Cubic CoMgCr4O8 from first principles

CoMgCr4O8 was modelled from CoZnCr4O8 (R3m) by replacing Zn by Mg.

How was it computed?
We optimised the atoms and lattice with plane-wave r2SCAN in VASP, keeping the symmetry. We then ran the hybrid HSE06 (VASP) on the result. For comparison we relaxed it with PBEsol (VASP).

Computing times, on virtual CPUs of a shared Intel Xeon server
Method | k-points | One run
r2SCAN (VASP) | 6×6×6 | not given
r2SCAN (GPAW) | 6×6×6 | 13 min on 8 CPUs
PBEsol (VASP) | 6×6×6 | not given
mBJ (VASP) | 6×6×6 | not given
HSE06 (VASP) | 3×3×3 | not given
One run is the wall time to compute the 14-atom cell from scratch, at fixed geometry with those k-points, plus any analysis of its bands, orbitals and charges, which differs between methods.

Bulk CoMgCr4O8 was computed with parallel spins. At its relaxed geometry under PBEsol, the lower of two antiparallel starts ends about 110 meV per magnetic atom lower, so the moment, gap and stability given are not the ground state's.

What does the calculation predict?
Property | Method and value
Band gap (eV) | r2SCAN gives 1.77, HSE06 gives 4.17, PBEsol gives 0.05
Formation energy (eV/atom) | r2SCAN gives −2.376, PBEsol gives −1.939
Spin moment per atom (μB) | r2SCAN gives 1.07, HSE06 gives 1.07, PBEsol gives 1.07
Volume per atom (Å³) | r2SCAN gives 10.42, PBEsol gives 10.25

In r2SCAN the valence edge is mainly Cr d; the conduction edge is mainly Co d.

What is known of its stability?
At 0 K, the machine-learned potential PET-OMat-S finds no imaginary vibration at the zone centre.

Where are the atoms?
data_CoMgCr4O8
_symmetry_space_group_name_H-M 'F-43m'
_symmetry_Int_Tables_number 216
_cell_length_a 8.357
_cell_length_b 8.357
_cell_length_c 8.357
_cell_angle_alpha 90
_cell_angle_beta 90
_cell_angle_gamma 90
loop_
_atom_site_label
_atom_site_fract_x
_atom_site_fract_y
_atom_site_fract_z
O1 0.1137 0.1137 0.1137
O2 0.1361 0.1361 0.6361
Cr1 0.1246 0.1246 0.8754
Co1 0 0 0.5
Mg1 0.25 0.25 0.25